Relaxed structures: Y2Pt5Cu5

One point defect at a time was put into Y2Pt5Cu5: Pt-on-Y antisite (6-fold site); Cu-on-Y antisite (18-fold site); Pt vacancy (next to 4 Cu, 5 Pt and 3 Y). The perfect cell has 24 atoms. Its lattice was held, and the atoms relaxed.

Y2Pt5Cu5 (Pmmm), relaxed in r2SCAN:
{"group": "Pmmm", "cell": {"a": 4.307, "b": 5.035, "c": 8.99}, "sites": [["Cu", "1f", 0.5, 0.5, 0], ["Cu", "4v", 0.5, 0.2497, 0.2425], ["Pt", "1d", 0.5, 0, 0.5], ["Pt", "2q", 0, 0, 0.3233], ["Pt", "2r", 0, 0.5, 0.165], ["Y", "1a", 0, 0, 0], ["Y", "1g", 0, 0.5, 0.5]]}

Y2Pt5Cu5 (Pmmm), relaxed in PBEsol:
{"group": "Pmmm", "cell": {"a": 4.282, "b": 5.006, "c": 8.927}, "sites": [["Cu", "1f", 0.5, 0.5, 0], ["Cu", "4v", 0.5, 0.2501, 0.2429], ["Pt", "1d", 0.5, 0, 0.5], ["Pt", "2q", 0, 0, 0.3238], ["Pt", "2r", 0, 0.5, 0.1649], ["Y", "1a", 0, 0, 0], ["Y", "1g", 0, 0.5, 0.5]]}

A neutral Pt-on-Y antisite (6-fold site) in Y2Pt5Cu5 (Pmmm), 24-atom cell, relaxed in r2SCAN:
24
Lattice="-4.3065 5.0352 0 -4.3065 -5.0352 0 4.3065 0 8.9899" pbc="T T T"
Pt -0.85 -0.002 0.008
Pt -4.29 -2.6 1.436
Pt -4.29 2.597 1.436
Cu -6.432 -1.28 2.196
Cu -2.146 -1.264 2.179
Cu -6.432 1.277 2.196
Cu -2.146 1.261 2.179
Pt -4.306 -0.002 2.794
Pt 0.02 -0.002 2.874
Y -4.252 -2.485 4.495
Pt -6.414 -0.002 4.493
Pt -2.183 -0.002 4.492
Y -4.252 2.482 4.495
Pt 0.005 -0.002 6.073
Pt -4.279 -0.002 6.21
Cu -2.096 -1.279 6.793
Cu 2.144 -1.268 6.8
Cu -2.096 1.276 6.793
Cu 2.144 1.265 6.8
Pt 0.021 -2.61 7.56
Pt 0.021 2.607 7.56
Cu -2.126 -2.543 8.988
Y 0.312 -0.002 8.953
Cu -2.126 2.54 8.988

A neutral Pt-on-Y antisite (6-fold site) in Y2Pt5Cu5 (Pmmm), 24-atom cell, relaxed in PBEsol:
24
Lattice="-4.2821 5.0063 0 -4.2821 -5.0063 0 4.2821 0 8.9265" pbc="T T T"
Pt -0.795 -0.002 0.012
Pt -4.268 -2.586 1.424
Pt -4.268 2.583 1.424
Cu -6.397 -1.274 2.183
Cu -2.137 -1.258 2.166
Cu -6.397 1.271 2.183
Cu -2.137 1.255 2.166
Pt -4.282 -0.002 2.779
Pt 0.017 -0.002 2.856
Y -4.232 -2.47 4.464
Pt -6.374 -0.002 4.461
Pt -2.175 -0.002 4.46
Y -4.232 2.467 4.464
Pt 0.005 -0.002 6.017
Pt -4.258 -0.002 6.171
Cu -2.083 -1.273 6.742
Cu 2.127 -1.262 6.75
Cu -2.083 1.27 6.742
Cu 2.127 1.258 6.75
Pt 0.019 -2.598 7.51
Pt 0.019 2.595 7.51
Cu -2.117 -2.531 8.925
Y 0.305 -0.002 8.888
Cu -2.117 2.528 8.925

A neutral Cu-on-Y antisite (18-fold site) in Y2Pt5Cu5 (Pmmm), 24-atom cell, relaxed in r2SCAN:
{"group": "Fmm2", "cell": {"a": 10.07, "b": 17.98, "c": 8.613}, "sites": [["Cu", "4a", 0, 0, 0.564], ["Cu", "8c", 0, 0.2482, 0.2458], ["Cu", "16e", 0.126, 0.1259, 0.2427], ["Cu", "16e", 0.126, 0.1317, 0.7466], ["Pt", "8c", 0, 0.1648, 0.4946], ["Pt", "8c", 0, 0.1673, 0.9964], ["Pt", "8d", 0.2278, 0, 0.7449], ["Pt", "16e", 0.2426, 0.0852, 0.4947], ["Y", "4a", 0, 0, 0.9748], ["Y", "8b", 0.25, 0.25, 0.495]]}

A neutral Cu-on-Y antisite (18-fold site) in Y2Pt5Cu5 (Pmmm), 24-atom cell, relaxed in PBEsol:
{"group": "Fmm2", "cell": {"a": 10.013, "b": 17.853, "c": 8.564}, "sites": [["Cu", "4a", 0, 0, 0.5679], ["Cu", "8c", 0, 0.2483, 0.2456], ["Cu", "16e", 0.1258, 0.1312, 0.7467], ["Cu", "16e", 0.1258, 0.126, 0.2422], ["Pt", "8c", 0, 0.1645, 0.4944], ["Pt", "8c", 0, 0.1676, 0.9961], ["Pt", "8d", 0.2302, 0, 0.7447], ["Pt", "16e", 0.2423, 0.0851, 0.4945], ["Y", "4a", 0, 0, 0.9757], ["Y", "8b", 0.25, 0.25, 0.4947]]}

A neutral Pt vacancy (next to 4 Cu, 5 Pt and 3 Y) in Y2Pt5Cu5 (Pmmm), 24-atom cell, relaxed in r2SCAN:
{"group": "Fmm2", "cell": {"a": 8.613, "b": 10.07, "c": 17.98}, "sites": [["Cu", "8b", 0.25, 0.25, 0.4993], ["Cu", "16e", 0.2486, 0.1247, 0.122], ["Cu", "16e", 0.2495, 0.1242, 0.877], ["Pt", "4a", 0, 0, 0.1653], ["Pt", "4a", 0, 0, 0.3348], ["Pt", "4a", 0, 0, 0.6591], ["Pt", "8c", 0, 0.2429, 0.9168], ["Pt", "8c", 0, 0.2498, 0.0831], ["Pt", "8d", 0.2403, 0, 0.7527], ["Y", "4a", 0, 0, 0.4965], ["Y", "4a", 0, 0, 0.9997], ["Y", "8c", 0, 0.2349, 0.7534]]}

A neutral Pt vacancy (next to 4 Cu, 5 Pt and 3 Y) in Y2Pt5Cu5 (Pmmm), 24-atom cell, relaxed in PBEsol:
{"group": "Fmm2", "cell": {"a": 8.564, "b": 10.013, "c": 17.853}, "sites": [["Cu", "8b", 0.25, 0.25, 0.4994], ["Cu", "16e", 0.2486, 0.1249, 0.1222], ["Cu", "16e", 0.2486, 0.1243, 0.8769], ["Pt", "4a", 0, 0, 0.1658], ["Pt", "4a", 0, 0, 0.3346], ["Pt", "4a", 0, 0, 0.659], ["Pt", "8c", 0, 0.2449, 0.9171], ["Pt", "8c", 0, 0.2495, 0.083], ["Pt", "8d", 0.2398, 0, 0.7525], ["Y", "4a", 0, 0, 0.4968], ["Y", "4a", 0, 0, 0.9993], ["Y", "8c", 0, 0.236, 0.7532]]}
